Relaxed structures: YbCuPbSe3

One point defect at a time was put into YbCuPbSe3: Pb-on-Yb antisite; Pb vacancy; H interstitial. The perfect cell has 36 atoms. Its lattice was held, and the atoms relaxed.

A neutral Pb-on-Yb antisite in YbCuPbSe3 (Cmcm), 36-atom cell, relaxed in r2SCAN:
{"group": "C2/m", "cell": {"a": 13.619, "b": 12.015, "c": 10.637, "beta": 90.0}, "sites": [["Cu", "4i", 0.0288, 0.5, 0.2503], ["Cu", "8j", 0.0285, 0.1678, 0.2536], ["Pb", "2a", 0, 0, 0], ["Pb", "4i", 0.2401, 0, 0.2491], ["Pb", "8j", 0.2426, 0.3338, 0.2549], ["Se", "4i", 0.0777, 0, 0.7406], ["Se", "4i", 0.1381, 0.5, 0.4319], ["Se", "4i", 0.1399, 0.5, 0.0719], ["Se", "8j", 0.0765, 0.334, 0.7498], ["Se", "8j", 0.1397, 0.1665, 0.4321], ["Se", "8j", 0.1437, 0.1749, 0.0775], ["Yb", "2c", 0, 0, 0.5], ["Yb", "4g", 0, 0.3339, 0], ["Yb", "4h", 0, 0.3333, 0.5]]}

A neutral Pb-on-Yb antisite in YbCuPbSe3 (Cmcm), 36-atom cell, relaxed in PBEsol:
{"group": "C2/m", "cell": {"a": 13.446, "b": 11.831, "c": 10.447, "beta": 90.0}, "sites": [["Cu", "4i", 0.0315, 0.5, 0.2507], ["Cu", "8j", 0.0309, 0.1681, 0.254], ["Pb", "2a", 0, 0, 0], ["Pb", "4i", 0.2402, 0, 0.25], ["Pb", "8j", 0.2435, 0.3343, 0.256], ["Se", "4i", 0.0777, 0, 0.7408], ["Se", "4i", 0.1407, 0.5, 0.436], ["Se", "4i", 0.1427, 0.5, 0.0693], ["Se", "8j", 0.0765, 0.3343, 0.7498], ["Se", "8j", 0.1423, 0.1664, 0.436], ["Se", "8j", 0.1462, 0.1752, 0.0745], ["Yb", "2c", 0, 0, 0.5], ["Yb", "4g", 0, 0.3339, 0], ["Yb", "4h", 0, 0.3332, 0.5]]}

A neutral Pb vacancy in YbCuPbSe3 (Cmcm), 36-atom cell, relaxed in r2SCAN:
{"group": "Amm2", "cell": {"a": 10.637, "b": 12.015, "c": 13.619}, "sites": [["Cu", "2a", 0, 0, 0.858], ["Cu", "2b", 0.5, 0, 0.8018], ["Cu", "4d", 0, 0.1683, 0.3646], ["Cu", "4e", 0.5, 0.1672, 0.3061], ["Pb", "2b", 0.5, 0, 0.0927], ["Pb", "4d", 0, 0.1858, 0.0741], ["Pb", "4e", 0.5, 0.1664, 0.5921], ["Se", "2a", 0, 0, 0.2629], ["Se", "2b", 0.5, 0, 0.4108], ["Se", "4c", 0.1775, 0, 0.9688], ["Se", "4c", 0.3212, 0, 0.692], ["Se", "4d", 0, 0.1687, 0.7583], ["Se", "4e", 0.5, 0.165, 0.9083], ["Se", "8f", 0.1823, 0.171, 0.471], ["Se", "8f", 0.3209, 0.1647, 0.1955], ["Yb", "4c", 0.2472, 0, 0.338], ["Yb", "8f", 0.2501, 0.1657, 0.8321]]}

A neutral Pb vacancy in YbCuPbSe3 (Cmcm), 36-atom cell, relaxed in PBEsol:
{"group": "Amm2", "cell": {"a": 10.447, "b": 11.831, "c": 13.446}, "sites": [["Cu", "2a", 0, 0, 0.861], ["Cu", "2b", 0.5, 0, 0.7992], ["Cu", "4d", 0, 0.1691, 0.3659], ["Cu", "4e", 0.5, 0.1668, 0.3035], ["Pb", "2b", 0.5, 0, 0.0917], ["Pb", "4d", 0, 0.1805, 0.0745], ["Pb", "4e", 0.5, 0.1666, 0.5919], ["Se", "2a", 0, 0, 0.2606], ["Se", "2b", 0.5, 0, 0.4108], ["Se", "4c", 0.1803, 0, 0.9733], ["Se", "4c", 0.3169, 0, 0.6904], ["Se", "4d", 0, 0.1679, 0.7578], ["Se", "4e", 0.5, 0.1652, 0.9085], ["Se", "8f", 0.1841, 0.1693, 0.4734], ["Se", "8f", 0.3176, 0.1651, 0.1928], ["Yb", "4c", 0.2476, 0, 0.3371], ["Yb", "8f", 0.2498, 0.166, 0.8329]]}

A neutral H interstitial in YbCuPbSe3 (Cmcm), 36-atom cell, relaxed in r2SCAN:
37
Lattice="6.0076 6.8097 0 -6.0076 6.8097 0 0 0 10.6373" pbc="T T T"
Se 0.016 8.749 0.733
Se -3.989 8.755 0.657
Se 4.024 8.759 0.654
Pb -0.016 3.355 2.581
Se -1.98 5.807 2.613
Se 2.005 5.813 2.645
Cu -3.992 7.202 2.626
Cu 4.015 7.211 2.626
Cu 0.012 7.258 2.634
Pb -1.979 10.171 2.642
Se 0.012 12.615 2.573
Pb 1.982 10.167 2.655
Se -4.005 8.754 4.464
Se 4.042 8.762 4.466
Se 0.008 8.784 4.566
Yb -5.991 6.819 5.241
Yb -2.013 6.892 5.237
Yb 2.046 6.932 5.269
H 1.4 4.595 5.748
Se -3.942 4.941 5.983
Se 3.973 4.949 5.975
Se -0.045 4.839 6.065
Pb 0.023 10.361 7.638
Se 0.014 0.986 7.902
Cu -3.961 6.388 7.93
Cu 3.994 6.377 7.931
Se -1.933 7.796 7.926
Cu 0.046 6.339 7.978
Se 1.988 7.821 7.952
Pb -2.04 3.269 8.55
Pb 2.084 3.245 8.597
Se -4.013 4.948 9.882
Se 4.047 4.947 9.892
Se 0.022 4.935 9.965
Yb 0.017 0.019 10.563
Yb -1.978 6.843 10.604
Yb 2.015 6.842 10.627

A neutral H interstitial in YbCuPbSe3 (Cmcm), 36-atom cell, relaxed in PBEsol:
37
Lattice="5.9157 6.7231 0 -5.9157 6.7231 0 0 0 10.4467" pbc="T T T"
Se -3.929 8.658 0.643
Se 3.955 8.677 0.624
Se 0 8.666 0.666
Pb -0.002 3.29 2.546
Se -0.001 12.429 2.53
Se -1.944 5.713 2.564
Se 1.976 5.738 2.593
Cu -3.935 7.112 2.579
Cu 0.011 7.191 2.581
Cu 3.955 7.168 2.56
Pb -1.953 10.019 2.602
Pb 1.98 10.003 2.572
Se -3.953 8.623 4.44
Se -0.005 8.698 4.496
Se 4.005 8.668 4.45
Yb -1.96 6.775 5.152
Yb 2.004 6.866 5.162
Yb 0.005 13.396 5.161
H 1.603 4.614 5.741
Se 0.048 4.75 5.896
Se -3.853 4.809 5.903
Se 3.844 4.816 5.877
Pb -0.009 10.241 7.718
Se -0.02 0.99 7.753
Cu 0.031 6.236 7.811
Cu -3.924 6.311 7.801
Cu 3.907 6.276 7.798
Se -1.906 7.715 7.783
Se 1.947 7.752 7.812
Pb -2.04 3.364 8.108
Pb 2.011 3.227 8.347
Se -3.964 4.843 9.735
Se 0.002 4.839 9.787
Se 3.978 4.85 9.755
Yb 0.004 0.042 10.383
Yb -1.959 6.748 10.411
Yb 1.977 6.756 10.434
